Crystal record: GaBPAs (R3m)

The starting structure is that of BAs (F-43m), with half of the B replaced by Ga and half of the As replaced by P in one ordered arrangement.

Structure relaxed by r2SCAN in the program VASP. Relaxed separately: PBEsol (VASP), the machine-learned potential PET-MAD-S 1.6 and r2SCAN+rVV10 (VASP).

Computing times, on virtual CPUs of a shared AMD EPYC server
Method | k-points | One run
r2SCAN (VASP) | 11×11×11 | 3.6 min on 1 CPU
PBEsol (VASP) | 11×11×11 | 72 s on 1 CPU
r2SCAN+rVV10 (VASP) | 11×11×11 | 3.8 min on 2 CPUs
PET-MAD-S 1.6 | n/a | under 1 s on 1 CPU
One run is the wall time to compute the 4-atom cell from scratch, at fixed geometry with those k-points, plus any analysis of its bands, orbitals and charges, which differs between methods.

The formation energy's elemental references include orthorhombic P. The density of states is a broadened average over interpolated bands, and can be 20% or more from the value at the Fermi level itself.

The crystal is trigonal (R3m). Its primitive cell in extended XYZ format, in Å:
4
Lattice="-3.6038 0 0 -1.8019 -3.121 0 1.8019 1.0403 6.0322" pbc="T T T"
B -1.802 -1.04 0.742
P 0 0 0.144
Ga -3.604 -2.081 3.842
As -1.802 -1.04 2.812

At 0 K, PET-MAD-S 1.6 finds no imaginary vibration in a supercell of 32 atoms.

Property | Method and value
Band gap (eV) | r2SCAN gives 0.28, PBEsol gives 0.00, r2SCAN+rVV10 gives 0.20
Formation energy (eV/atom) | r2SCAN gives −0.059, PBEsol gives 0.025, PET-MAD-S 1.6 gives −0.073
Volume per atom (Å³) | r2SCAN gives 16.96, PBEsol gives 16.75, PET-MAD-S 1.6 gives 16.82, r2SCAN+rVV10 gives 16.84
Bulk modulus (GPa) | PET-MAD-S 1.6 gives 98
Density of states at E_F (states/eV per atom) | PBEsol gives 0.07